Relaxed structures: HfPd9Sn2

One point defect at a time was put into HfPd9Sn2: Pd vacancy (site 1 of 4); Hf-on-Pd antisite (site 1 of 4); Pd vacancy (site 3 of 4). The perfect cell has 24 atoms. Its lattice was held, and the atoms relaxed.

A neutral Pd vacancy (site 1 of 4) in HfPd9Sn2 (P4/mmm), 24-atom cell, relaxed in r2SCAN:
{"group": "I4/mmm", "cell": {"a": 5.65, "c": 23.978}, "sites": [["Hf", "4c", 0, 0.5, 0], ["Pd", "2b", 0, 0, 0.5], ["Pd", "4e", 0, 0, 0.1651], ["Pd", "4e", 0, 0, 0.3344], ["Pd", "8f", 0.25, 0.25, 0.25], ["Pd", "16m", 0.2465, 0.2465, 0.0796], ["Sn", "8g", 0, 0.5, 0.1662]]}

A neutral Pd vacancy (site 1 of 4) in HfPd9Sn2 (P4/mmm), 24-atom cell, relaxed in PBEsol:
{"group": "I4/mmm", "cell": {"a": 5.612, "c": 23.805}, "sites": [["Hf", "4c", 0, 0.5, 0], ["Pd", "2b", 0, 0, 0.5], ["Pd", "4e", 0, 0, 0.1653], ["Pd", "4e", 0, 0, 0.3342], ["Pd", "8f", 0.25, 0.25, 0.25], ["Pd", "16m", 0.2468, 0.2468, 0.0799], ["Sn", "8g", 0, 0.5, 0.1661]]}

A neutral Hf-on-Pd antisite (site 1 of 4) in HfPd9Sn2 (P4/mmm), 24-atom cell, relaxed in r2SCAN:
{"group": "I4/mmm", "cell": {"a": 5.65, "c": 23.978}, "sites": [["Hf", "2a", 0, 0, 0], ["Hf", "4c", 0, 0.5, 0], ["Pd", "2b", 0, 0, 0.5], ["Pd", "4e", 0, 0, 0.1653], ["Pd", "4e", 0, 0, 0.3322], ["Pd", "8f", 0.25, 0.25, 0.25], ["Pd", "16m", 0.2474, 0.2474, 0.4178], ["Sn", "8g", 0, 0.5, 0.1678]]}

A neutral Hf-on-Pd antisite (site 1 of 4) in HfPd9Sn2 (P4/mmm), 24-atom cell, relaxed in PBEsol:
{"group": "I4/mmm", "cell": {"a": 5.612, "c": 23.805}, "sites": [["Hf", "2a", 0, 0, 0], ["Hf", "4c", 0, 0.5, 0], ["Pd", "2b", 0, 0, 0.5], ["Pd", "4e", 0, 0, 0.1655], ["Pd", "4e", 0, 0, 0.3322], ["Pd", "8f", 0.25, 0.25, 0.25], ["Pd", "16m", 0.2473, 0.2473, 0.4177], ["Sn", "8g", 0, 0.5, 0.1676]]}

A neutral Pd vacancy (site 3 of 4) in HfPd9Sn2 (P4/mmm), 24-atom cell, relaxed in r2SCAN:
{"group": "I4mm", "cell": {"a": 5.65, "c": 23.978}, "sites": [["Hf", "4b", 0, 0.5, 0.0007], ["Pd", "2a", 0, 0, 0.0017], ["Pd", "2a", 0, 0, 0.3323], ["Pd", "2a", 0, 0, 0.5002], ["Pd", "2a", 0, 0, 0.6663], ["Pd", "2a", 0, 0, 0.8336], ["Pd", "8c", 0.2482, 0.2482, 0.2478], ["Pd", "8c", 0.2497, 0.2497, 0.0835], ["Pd", "8c", 0.2499, 0.2499, 0.4187], ["Sn", "4b", 0, 0.5, 0.1666], ["Sn", "4b", 0, 0.5, 0.3326]]}

A neutral Pd vacancy (site 3 of 4) in HfPd9Sn2 (P4/mmm), 24-atom cell, relaxed in PBEsol:
{"group": "I4mm", "cell": {"a": 5.612, "c": 23.805}, "sites": [["Hf", "4b", 0, 0.5, 0.0007], ["Pd", "2a", 0, 0, 0.0016], ["Pd", "2a", 0, 0, 0.3323], ["Pd", "2a", 0, 0, 0.5001], ["Pd", "2a", 0, 0, 0.6665], ["Pd", "2a", 0, 0, 0.8335], ["Pd", "8c", 0.2484, 0.2484, 0.248], ["Pd", "8c", 0.2499, 0.2499, 0.0835], ["Pd", "8c", 0.2499, 0.2499, 0.4184], ["Sn", "4b", 0, 0.5, 0.1666], ["Sn", "4b", 0, 0.5, 0.3327]]}
